Monoclinic Zn4HgO5 from first principles

This crystal was derived from Cd4HgO5 (C2/m) by replacing Cd by Zn.

How was it computed?
The geometry is from r2SCAN (VASP, 520 eV cutoff) under symmetry constraints. Values from PBEsol (VASP) and the machine-learned potential SevenNet-0 follow a separate relaxation.

Computing times, on virtual CPUs of a shared Intel Xeon server
Method | k-points | One run
r2SCAN (VASP) | 9×9×9 | not given
r2SCAN (GPAW) | 9×9×9 | 39 min on 8 CPUs
PBEsol (VASP) | 9×9×9 | not given
MVS (VASP) | 9×9×9 | not given
SevenNet-0 | n/a | under 1 s on 1 CPU
One run is the wall time to compute the 10-atom cell from scratch, at fixed geometry with those k-points, plus any analysis of its bands, orbitals and charges, which differs between methods.

A machine-learned potential finds that this structure, once disturbed, distorts and gains at least 46 meV per atom. The density of states is a broadened average over interpolated bands, and can be 20% or more from the value at the Fermi level itself.

What does the calculation predict?
Formation energy (eV/atom): r2SCAN gives −1.234, PBEsol gives −1.096, SevenNet-0 gives −1.059
Volume per atom (Å³): r2SCAN gives 10.97, PBEsol gives 10.83, SevenNet-0 gives 11.79
Density of states at E_F (states/eV per atom): r2SCAN gives 0.06, PBEsol gives 0.11

It has no band gap in r2SCAN, and the states at the Fermi level are mainly O p and Zn d. MVS in the program VASP disagrees on the band gap, giving 0.34 eV.

What is known of its stability?
At 0 K, SevenNet-0 finds it unstable, with imaginary vibration at the zone centre (down to 51i cm⁻¹).

Where are the atoms?
The crystal is monoclinic (C2/m). Its primitive cell in POSCAR format:
Zn4HgO5
1.0
-3.0296 0 0
1.5148 5.0763 -0.0599
1.5148 1.43 -7.1478
O Zn Hg
5 4 1
Direct
0 0.5 0.5
0.7889 0.8992 0.6786
0.2111 0.1008 0.3214
0.5976 0.341 0.8542
0.4024 0.659 0.1458
0.8141 0.3932 0.235
0.1859 0.6068 0.765
0.6002 0.7979 0.4024
0.3998 0.2021 0.5976
0 0 0